Rh8Al5Ga3 (R3)

Rh8Al5Ga3 was derived from PdAl (P213) by replacing Pd by Rh, then replacing 37.5% of the Al by Ga in an ordered pattern, then rearranging the Al and Ga atoms into a pattern of space group R3.

Method
r2SCAN: meta-GGA DFT (our DFT code), gave the structure
PBEsol: plane-wave DFT (our DFT code), relaxed for itself
PET-OMAD-S+D3(BJ): machine-learned potential, relaxed for itself

Computing times, on virtual CPUs of a shared AMD EPYC server
Method | k-points | One run
r2SCAN (our DFT code) | 5×5×5 | 2.1 min on 1 CPU
r2SCAN (VASP) | 5×5×5 | not given
PBEsol (our DFT code) | 5×5×5 | 71 s on 1 CPU
r2SCAN+SOC (our DFT code) | 5×5×5 | 2.7 min on 2 CPUs
r2SCANh (VASP) | 3×3×3 | not given
HSE06 (VASP) | 3×3×3 | not given
PET-OMAD-S+D3(BJ) | n/a | under 1 s on 1 CPU
One run is the wall time to compute the 16-atom cell from scratch, at fixed geometry with those k-points, plus any analysis of its bands, orbitals and charges, which differs between methods.

Structure
The crystal is trigonal (R3). Its primitive cell in POSCAR format:
Rh8Al5Ga3
1.0
4.8006 -0.007 4.7935
-0.0021 4.7982 4.7959
-4.8004 0.0024 4.8075
Al Ga Rh
5 3 8
Direct
0.2033 0.408 0.7948
0.7029 0.4072 0.2952
0.202 0.5936 0.1085
0.7026 0.093 0.7961
0.8896 0.906 0.2954
0.706 0.5905 0.609
0.2 0.0965 0.2921
0.389 0.9075 0.798
0.0507 0.1029 0.9473
0.5533 0.108 0.4448
0.0508 0.8956 0.6559
0.5521 0.8961 0.1562
0.5521 0.3944 0.9472
0.0528 0.3954 0.4459
0.3421 0.6043 0.446
0.8418 0.6064 0.9452

Properties
Formation energy (eV/atom): r2SCAN gives −0.862, PBEsol gives −0.817, PET-OMAD-S+D3(BJ) gives −0.822
Volume per atom (Å³): r2SCAN gives 13.83, PBEsol gives 13.72, PET-OMAD-S+D3(BJ) gives 13.22
Bulk modulus (GPa): PBEsol gives 196, PET-OMAD-S+D3(BJ) gives 198
Shear modulus (GPa): PBEsol gives 83, PET-OMAD-S+D3(BJ) gives 68

It has no band gap in r2SCAN.

Stability
At 0 K, PBEsol finds no imaginary vibration at the zone centre.